Computed properties of Cu2AgAsSeS3 (Cm)

Cu2AgAsSeS3 was derived from Li2AgAsS4 (I-42m) by replacing 25% of the S by Se in an ordered pattern, then replacing Li by Cu.

How was it computed?
The geometry is from PBEsol (GPAW, 550 eV cutoff) under symmetry constraints. Single-point runs followed with the hybrid HSE06 (VASP). Values from the machine-learned potential MACE-MPA-0 and r2SCAN (VASP) follow a separate relaxation.

Computing times, on virtual CPUs of a shared Intel Xeon server
Method | k-points | One run
PBEsol (GPAW) | 6×6×6 | 2 min on 6 CPUs
r2SCAN (VASP) | 6×6×6 | not given
r2SCAN (GPAW) | 6×6×6 | 4.8 min on 8 CPUs
mBEEF (VASP) | 6×6×6 | not given
HSEsol (VASP) | 4×4×4 | not given
HSE06 (VASP) | 4×4×4 | not given
MACE-MPA-0 | n/a | under 1 s on 1 CPU
One run is the wall time to compute the 8-atom cell from scratch, at fixed geometry with those k-points, plus any analysis of its bands, orbitals and charges, which differs between methods.

The formation energy's elemental references include the S8 molecule. Optical values are for the mean permittivity over polarisations, from direct transitions, broadened by 0.1 eV or more, and lack excitons, local fields and phonons. They have a k-mesh of their own, which can leave them a few per cent off. The onset of absorption is not the band gap. In tests on known crystals, it was typically 23% too low in PBEsol and 8% too low in r2SCAN. They have a k-mesh of their own (10×10×10), which can leave them a few per cent off.

Where are the atoms?
The crystal is monoclinic, Cm (No. 8), with a = 7.818 Å, b = 7.813 Å, c = 6.472 Å, β = 126.5°. Its sites are Cu 4b (0.011, 0.266, 0.512); Se 2a (0.873, 0, 0.279); S 4b (0.365, 0.230, 0.729), 2a (0.390, 0, 0.259); As 2a (0.492, 0, 0.997); Ag 2a (0.993, 0, 0.984). Cu has 3 S at 2.25 to 2.27 and 1 Se at 2.41 Å; Ag has 3 S at 2.49 and 1 Se at 2.59 Å; As has 3 S at 2.26 to 2.28 and 1 Se at 2.39 Å.

What does the calculation predict?
Property | PBEsol | HSE06 | MACE-MPA-0 | r2SCAN
Band gap (eV) | 0.00 | 0.83 | n/a | 0.28
Formation energy (eV/atom) | −0.166 | n/a | −0.160 | −0.231
Volume per atom (Å³) | 19.85 | n/a | 20.78 | 20.20
Onset of strong absorption (10 per μm), in eV | n/a | n/a | n/a | 1.02
Reflectance at 589 nm (%) | 32.4 | n/a | n/a | 27.2
Refractive index at 589 nm | 3.37 | n/a | n/a | 2.99

It has no band gap in PBEsol.

What is known of its stability?
At 0 K, MACE-MPA-0 finds no imaginary vibration in a supercell of 64 atoms.